Relaxed structures: BP

In BP, one P atom in 18 was replaced by Si, Ge or Se. All runs used one cell of 36 atoms, in which the atoms and the lattice relaxed.

Si substituting for P in BP (P63mc), 1 in 18, relaxed in PBE (GPAW):
{"group": "R3m", "cell": {"a": 9.604, "c": 15.964}, "sites": [["B", "3a", 0, 0, 0.275], ["B", "3a", 0, 0, 0.6113], ["B", "3a", 0, 0, 0.9444], ["B", "9b", 0.1057, 0.5529, 0.1129], ["B", "9b", 0.1099, 0.555, 0.7775], ["B", "9b", 0.1104, 0.5552, 0.4445], ["B", "18c", 0.0003, 0.334, 0.9449], ["P", "3a", 0, 0, 0.0689], ["P", "3a", 0, 0, 0.7356], ["P", "9b", 0.1102, 0.5551, 0.2356], ["P", "9b", 0.1108, 0.5554, 0.569], ["P", "9b", 0.1108, 0.2216, 0.2349], ["P", "18c", 0.0003, 0.3345, 0.0691], ["Si", "3a", 0, 0, 0.4015]]}

Ge substituting for P in BP (P63mc), 1 in 18, relaxed in PBE (GPAW):
{"group": "R3m", "cell": {"a": 9.62, "c": 15.992}, "sites": [["B", "3a", 0, 0, 0.2777], ["B", "3a", 0, 0, 0.6111], ["B", "3a", 0, 0, 0.9387], ["B", "9b", 0.1009, 0.5505, 0.7806], ["B", "9b", 0.1095, 0.5547, 0.4439], ["B", "9b", 0.1104, 0.5552, 0.1112], ["B", "18c", 0.0004, 0.3328, 0.945], ["Ge", "3a", 0, 0, 0.0677], ["P", "3a", 0, 0, 0.4022], ["P", "3a", 0, 0, 0.7356], ["P", "9b", 0.1095, 0.5548, 0.9027], ["P", "9b", 0.1107, 0.5554, 0.2358], ["P", "9b", 0.1111, 0.2222, 0.9011], ["P", "18c", 0.0009, 0.3335, 0.0692]]}

Se substituting for P in BP (P63mc), 1 in 18, relaxed in PBE (GPAW):
{"group": "R3m", "cell": {"a": 9.655, "c": 15.902}, "sites": [["B", "3a", 0, 0, 0.2765], ["B", "3a", 0, 0, 0.6112], ["B", "3a", 0, 0, 0.9377], ["B", "9b", 0.0974, 0.5487, 0.7797], ["B", "9b", 0.1107, 0.5553, 0.4442], ["B", "9b", 0.111, 0.222, 0.4445], ["B", "18c", 0.0003, 0.3334, 0.6112], ["P", "3a", 0, 0, 0.4021], ["P", "3a", 0, 0, 0.7361], ["P", "9b", 0.109, 0.5545, 0.5687], ["P", "9b", 0.1094, 0.5547, 0.9034], ["P", "9b", 0.111, 0.222, 0.5694], ["P", "18c", 0.0019, 0.3337, 0.4024], ["Se", "3a", 0, 0, 0.0692]]}
